Computed properties of WNb2MoAs4 (Pmm2)

WNb2MoAs4 was modelled from TaNb2MoP4 (Pmm2; itself made from MoP by substitution) by replacing P by As, then replacing Ta by W.

Method
r2SCAN: meta-GGA DFT (VASP), gave the structure
PBEsol: plane-wave DFT (VASP), relaxed for itself
PET-OMAD-S: machine-learned potential, relaxed for itself

Computing times, on virtual CPUs of a shared Intel Xeon server
Method | k-points | One run
r2SCAN (VASP) | 11×11×3 | not given
r2SCAN (GPAW) | 11×11×3 | 2.8 min on 8 CPUs
PBEsol (VASP) | 11×11×3 | not given
SCAN (VASP) | 11×11×3 | not given
PET-OMAD-S | n/a | under 1 s on 1 CPU
One run is the wall time to compute the 8-atom cell from scratch, at fixed geometry with those k-points, plus any analysis of its bands, orbitals and charges, which differs between methods.

The density of states is a broadened average over interpolated bands, and can be 20% or more from the value at the Fermi level itself.

Properties
Property | r2SCAN | PBEsol | PET-OMAD-S
Formation energy (eV/atom) | −0.442 | −0.431 | −0.428
Volume per atom (Å³) | 16.86 | 16.50 | 16.42
Bulk modulus (GPa) | n/a | n/a | 174
Density of states at E_F (states/eV per atom) | 0.45 | 0.46 | n/a

It has no band gap in r2SCAN, and the states at the Fermi level are mainly Nb d, Mo d and W d.

Stability
At 0 K, PET-OMAD-S finds no imaginary vibration in a supercell of 32 atoms.

Structure
The crystal is orthorhombic (Pmm2). Its primitive cell in extended XYZ format, in Å:
8
Lattice="3.3881 0 0 0 3.3887 0 0 0 11.7469" pbc="T T T"
As 1.694 1.694 10.707
As 1.694 0 7.848
As 1.694 1.694 4.958
As 1.694 0 1.944
Nb 0 0 11.695
Nb 0 1.694 2.98
Mo 0 1.694 8.757
W 0 0 5.928